Crystal record: Si8GeC3 (Pm)

Si8GeC3 was built from Si2C (Pm; itself made from Si by substitution) by replacing 25% of the C by Ge in an ordered pattern.

How was it computed?
VASP relaxed the cell in PBEsol, with PBE PAW potentials (C, Si, Ge_d), a 520 eV cutoff, Gaussian smearing of 0.1 eV. A copy was also relaxed with the machine-learned potential PET-MAD-S 1.6.

Computing times, on virtual CPUs of a shared server
Method | k-points | One run
PBEsol (VASP) | 5×11×4 | 3.8 min on 1 CPU
PET-MAD-S 1.6 | n/a | under 1 s on 1 CPU
One run is the wall time to compute the 12-atom cell from scratch, at fixed geometry with those k-points, plus any analysis of its bands, orbitals and charges, which differs between methods.

The density of states is a broadened average over interpolated bands, and can be 20% or more from the value at the Fermi level itself. In a related crystal, the density of states within 0.4 eV of E_F still moved on a denser k-mesh. The formation energy's elemental references include diamond-cubic C.

Where are the atoms?
data_Si8GeC3
_symmetry_space_group_name_H-M 'Pm'
_symmetry_Int_Tables_number 6
_cell_length_a 7.352
_cell_length_b 3.133
_cell_length_c 8.229
_cell_angle_alpha 90
_cell_angle_beta 106.75
_cell_angle_gamma 90
loop_
_atom_site_label
_atom_site_fract_x
_atom_site_fract_y
_atom_site_fract_z
Ge1 0.395 0.5 0.3292
C1 0.2479 0 0.2126
C2 0.0633 0 0.2709
C3 0.1159 0 0.4695
Si1 0.9118 0 0.5651
Si2 0.7182 0.5 0.3745
Si3 0.7181 0.5 0.9138
Si4 0.4513 0 0.8176
Si5 0.905 0.5 0.1945
Si6 0.2712 0.5 0.568
Si7 0.2177 0 0.9768
Si8 0.9846 0.5 0.8074

What does the calculation predict?
Property | PBEsol | PET-MAD-S 1.6
Formation energy (eV/atom) | 0.347 | 0.456
Volume per atom (Å³) | 15.13 | 15.24
Density of states within 0.4 eV of E_F (states/eV per atom) | 0.18 | n/a

It has no band gap in PBEsol, and the states at the Fermi level are mainly Si p. The tight-binding model GFN1-xTB disagrees on the volume per atom, giving 16.40 Å³.

What is known of its stability?
At 0 K, PET-MAD-S 1.6 finds it unstable against strain. In PBEsol it is unstable against its elements.